Crystal record: AlBiSc2O6 (R32)

This crystal was built from LaYSc2O6 (R32; itself made from LaAlO3 by substitution) by replacing La by Ti, then replacing Y by Bi, then replacing Ti by Al.

Method
We optimised the atoms and lattice with plane-wave PBE in VASP, keeping the symmetry. We then ran r2SCAN (VASP) on the result. For comparison we relaxed it with the machine-learned potential MACE-MPA-0.

Computing times, on virtual CPUs of a shared server
Method | k-points | One run
PBE (VASP) | 7×7×7 | 1.7 min on 2 CPUs
r2SCAN (VASP) | 7×7×7 | 6.2 min on 2 CPUs
MACE-MPA-0 | n/a | under 1 s on 1 CPU
One run is the wall time to compute the 10-atom cell from scratch, at fixed geometry with those k-points, plus any analysis of its bands, orbitals and charges, which differs between methods.

A machine-learned potential finds that this structure, once disturbed, distorts and gains at least 103 meV per atom. Spin-orbit coupling is left out of the properties listed below, though the crystal holds Bi.

Properties
Property | Method and value
Band gap (eV) | PBE gives 1.70, r2SCAN gives 1.97
Formation energy (eV/atom) | PBE gives −2.597, MACE-MPA-0 gives −2.743
Volume per atom (Å³) | PBE gives 12.59, MACE-MPA-0 gives 12.68
Bulk modulus (GPa) | MACE-MPA-0 gives 135
Harmonic-mean electron mass (m_e) | PBE gives 0.921, r2SCAN gives 0.949

In PBE the gap is nearly direct; the valence edge is mainly O p.

Stability
At 0 K, MACE-MPA-0 finds it unstable, with imaginary vibration at the zone centre (down to 201i cm⁻¹).

Structure
The crystal is trigonal (R32). Its primitive cell in extended XYZ format, in Å:
10
Lattice="2.7466 1.5858 4.8178 -2.7466 1.5858 4.8178 0 -3.1715 4.8178" pbc="T T T"
O 1.632 -0.344 4.818
O -1.114 -1.241 4.818
O -0.518 1.586 4.818
O 0.894 1.548 7.227
O -1.788 0 7.227
O 0.894 -1.548 7.227
Sc 0 0 10.85
Sc 0 0 3.604
Bi 0 0 0
Al 0 0 7.227